Relaxed structures: Mg2ZnO3

One point defect at a time was put into Mg2ZnO3: O vacancy (next to 3 Mg and 3 Zn); O vacancy (next to 5 Mg and 1 Zn); Zn vacancy. The perfect cell has 24 atoms. Its lattice was held, and the atoms relaxed.

Mg2ZnO3 (P21/m), relaxed in r2SCAN (VASP):
{"group": "P2_1/m", "cell": {"a": 5.167, "b": 2.989, "c": 7.313, "beta": 90.01}, "sites": [["Mg", "2e", 0.2493, 0.75, 0.003], ["Mg", "2e", 0.4156, 0.25, 0.6686], ["O", "2e", 0.0872, 0.25, 0.8381], ["O", "2e", 0.2572, 0.75, 0.5025], ["O", "2e", 0.4209, 0.25, 0.1648], ["Zn", "2e", 0.0835, 0.25, 0.3335]]}

A neutral O vacancy (next to 3 Mg and 3 Zn) in Mg2ZnO3 (P21/m), 24-atom cell, relaxed in r2SCAN (VASP):
23
Lattice="-5.1671 2.9894 -0.0005 5.1671 2.9894 0.0005 -0.0007 -2.9894 -7.3135" pbc="T T T"
Mg -1.279 -2.225 -7.28
Mg -1.279 0.731 -7.28
O -2.18 -0.747 -6.148
O 2.954 -0.747 -6.092
O -4.723 0.748 -6.11
O 0.444 0.747 -6.11
Mg -2.984 0.673 -4.959
Mg 2.183 0.822 -4.959
Zn -0.468 2.242 -4.857
Zn -0.18 -0.747 -4.671
O 1.294 2.242 -3.69
O 3.721 0.709 -3.637
O -1.446 0.786 -3.637
Zn 0.466 0.634 -2.523
Zn 0.466 3.85 -2.523
Mg 2.981 2.242 -2.421
Mg -2.063 2.242 -2.35
O -0.42 2.242 -1.199
O -3.012 3.724 -1.214
O 2.156 3.749 -1.213
O 4.668 2.242 -1.143
Mg -3.9 2.242 -0.035
Mg 1.267 2.242 -0.039

A neutral O vacancy (next to 3 Mg and 3 Zn) in Mg2ZnO3 (P21/m), 24-atom cell, relaxed in LDA (VASP):
23
Lattice="-5.114 2.9626 -0.0032 5.114 2.9626 0.0032 -0.0046 -2.9626 -7.2457" pbc="T T T"
Mg -1.27 -2.203 -7.212
Mg -1.27 0.722 -7.212
O -2.164 -0.741 -6.092
O 0.431 -2.219 -6.047
O 2.919 -0.741 -6.035
O 0.431 0.738 -6.047
Mg -2.962 0.67 -4.91
Mg 2.152 0.812 -4.907
Zn -0.468 2.222 -4.818
Zn -0.182 -0.741 -4.619
O 3.689 0.705 -3.607
O -1.425 0.776 -3.61
O 1.271 2.222 -3.648
Zn 0.466 0.623 -2.5
Zn 0.466 3.821 -2.5
Mg 2.952 2.222 -2.398
Mg -2.042 2.222 -2.335
O -0.41 2.222 -1.194
O -2.981 3.69 -1.206
O 2.133 3.716 -1.203
O 4.621 2.222 -1.133
Mg 1.254 2.222 -0.039
Mg 1.253 5.185 -0.034

A neutral O vacancy (next to 5 Mg and 1 Zn) in Mg2ZnO3 (P21/m), 24-atom cell, relaxed in r2SCAN (VASP):
23
Lattice="-5.1671 2.9894 -0.0005 5.1671 2.9894 0.0005 -0.0007 -2.9894 -7.3135" pbc="T T T"
O 0.517 -2.203 -6.136
O -2.155 -0.747 -6.089
O 0.517 0.708 -6.136
Zn -0.874 2.242 -5.132
Zn -0.416 -0.747 -4.867
Mg -3.08 0.672 -4.823
Mg 2.087 0.823 -4.823
O -3.817 2.242 -3.663
O -1.321 0.736 -3.618
O 3.846 0.759 -3.617
O 1.358 2.242 -3.597
Zn 0.432 0.765 -2.474
Zn 0.432 3.719 -2.474
Mg -2.133 2.242 -2.428
Mg 3.046 2.242 -2.394
O -0.433 2.242 -1.19
O -2.949 3.744 -1.166
O 2.218 3.73 -1.165
O -0.413 5.232 -1.172
Mg 1.283 2.242 -0.061
Mg -1.23 0.787 -0.001
Mg -3.854 2.242 -0.002
Mg -1.23 3.697 -0.001

A neutral O vacancy (next to 5 Mg and 1 Zn) in Mg2ZnO3 (P21/m), 24-atom cell, relaxed in LDA (VASP):
23
Lattice="-5.114 2.9626 -0.0032 5.114 2.9626 0.0032 -0.0046 -2.9626 -7.2457" pbc="T T T"
Mg -1.224 -2.186 -7.242
Mg -1.224 0.705 -7.242
O 0.503 -2.185 -6.074
O 0.503 0.703 -6.074
O -2.138 -0.741 -6.033
Zn -0.855 2.222 -5.079
Zn -0.419 -0.741 -4.824
Mg -3.05 0.67 -4.781
Mg 2.064 0.811 -4.778
O -1.302 0.73 -3.591
O 3.812 0.751 -3.588
O -3.784 2.222 -3.628
O 1.335 2.222 -3.56
Zn 0.427 0.757 -2.45
Mg -2.11 2.222 -2.406
Mg 3.016 2.222 -2.372
Zn 0.427 3.686 -2.45
O -0.427 2.222 -1.182
O -2.92 3.709 -1.159
O 2.194 3.698 -1.156
O -0.408 5.185 -1.164
Mg 1.272 2.222 -0.06
Mg -3.817 2.222 -0.007

A neutral Zn vacancy in Mg2ZnO3 (P21/m), 24-atom cell, spin-polarized, relaxed in r2SCAN (VASP):
23
Lattice="-5.1671 2.9894 -0.0005 5.1671 2.9894 0.0005 -0.0007 -2.9894 -7.3135" pbc="T T T"
Mg 3.896 0.747 -7.233
O 0.432 0.747 -6.164
O -2.155 -0.734 -6.101
O -4.702 0.747 -6.085
O -2.155 2.229 -6.101
Mg 2.123 0.747 -4.955
Mg -3.045 0.747 -4.856
Zn -0.422 -0.785 -4.795
Zn -0.422 2.28 -4.795
O 1.322 -0.654 -3.725
O -1.354 0.747 -3.652
O 3.737 0.747 -3.715
O 1.322 2.148 -3.725
Zn 0.432 0.747 -2.429
Mg -2.147 2.235 -2.412
Mg 3.02 2.249 -2.412
O -0.456 2.142 -1.164
O 4.711 2.342 -1.164
O -2.966 3.737 -1.205
O 2.25 3.737 -1.153
Mg -3.882 2.218 -0.084
Mg 1.285 2.266 -0.083
Mg -1.262 3.737 -0.003

A neutral Zn vacancy in Mg2ZnO3 (P21/m), 24-atom cell, spin-polarized, relaxed in LDA (VASP):
23
Lattice="-5.114 2.9626 -0.0032 5.114 2.9626 0.0032 -0.0046 -2.9626 -7.2457" pbc="T T T"
Mg 3.851 0.741 -7.171
O 0.423 0.741 -6.092
O -2.132 -0.723 -6.04
O -4.656 0.741 -6.032
O -2.132 2.204 -6.04
Mg 2.1 0.741 -4.902
Zn -0.42 -0.778 -4.752
Mg -3.019 0.741 -4.807
Zn -0.42 2.259 -4.752
O 1.298 -0.651 -3.687
O 3.707 0.741 -3.687
O 1.298 2.132 -3.687
O -1.334 0.741 -3.622
Zn 0.423 0.741 -2.403
Mg -2.126 2.214 -2.391
Mg 2.988 2.229 -2.388
O -0.455 2.132 -1.154
O 4.659 2.312 -1.15
O -2.944 3.703 -1.198
O 2.228 3.703 -1.139
Mg -3.845 2.196 -0.092
Mg 1.27 2.248 -0.088
Mg -1.241 3.703 -0.015
